Relaxed structures: CoPt9Sn2

In CoPt9Sn2, one Sn atom in 4 was replaced by Al or Zn. All runs used one cell of 24 atoms, in which the atoms and the lattice relaxed.

CoPt9Sn2 (P4/mmm), spin-polarized, not the ground state, relaxed in PBEsol:
{"group": "P4/mmm", "cell": {"a": 3.949, "c": 11.882}, "sites": [["Co", "1a", 0, 0, 0], ["Pt", "1c", 0.5, 0.5, 0], ["Pt", "2e", 0, 0.5, 0.5], ["Pt", "2h", 0.5, 0.5, 0.3293], ["Pt", "4i", 0, 0.5, 0.1559], ["Sn", "2g", 0, 0, 0.3265]]}

Al substituting for Sn in CoPt9Sn2 (P4/mmm), 1 in 4, spin-polarized, not the ground state, relaxed in PBEsol:
{"group": "I4mm", "cell": {"a": 5.557, "c": 23.621}, "sites": [["Al", "2a", 0, 0, 0.1636], ["Co", "2a", 0, 0, 0.001], ["Co", "2a", 0, 0, 0.5014], ["Pt", "4b", 0, 0.5, 0.0013], ["Pt", "4b", 0, 0.5, 0.1642], ["Pt", "4b", 0, 0.5, 0.3343], ["Pt", "8c", 0.2465, 0.2465, 0.0802], ["Pt", "8c", 0.2467, 0.2467, 0.2475], ["Pt", "8c", 0.2498, 0.2498, 0.9223], ["Sn", "2a", 0, 0, 0.3363], ["Sn", "2a", 0, 0, 0.6633], ["Sn", "2a", 0, 0, 0.8349]]}

Zn substituting for Sn in CoPt9Sn2 (P4/mmm), 1 in 4, spin-polarized, not the ground state, relaxed in PBEsol:
{"group": "I4mm", "cell": {"a": 5.553, "c": 23.637}, "sites": [["Co", "2a", 0, 0, 0.0013], ["Co", "2a", 0, 0, 0.5018], ["Pt", "4b", 0, 0.5, 0.0011], ["Pt", "4b", 0, 0.5, 0.1642], ["Pt", "4b", 0, 0.5, 0.3349], ["Pt", "8c", 0.2474, 0.2474, 0.0797], ["Pt", "8c", 0.2475, 0.2475, 0.2479], ["Pt", "8c", 0.2496, 0.2496, 0.9223], ["Sn", "2a", 0, 0, 0.3357], ["Sn", "2a", 0, 0, 0.6635], ["Sn", "2a", 0, 0, 0.834], ["Zn", "2a", 0, 0, 0.1636]]}
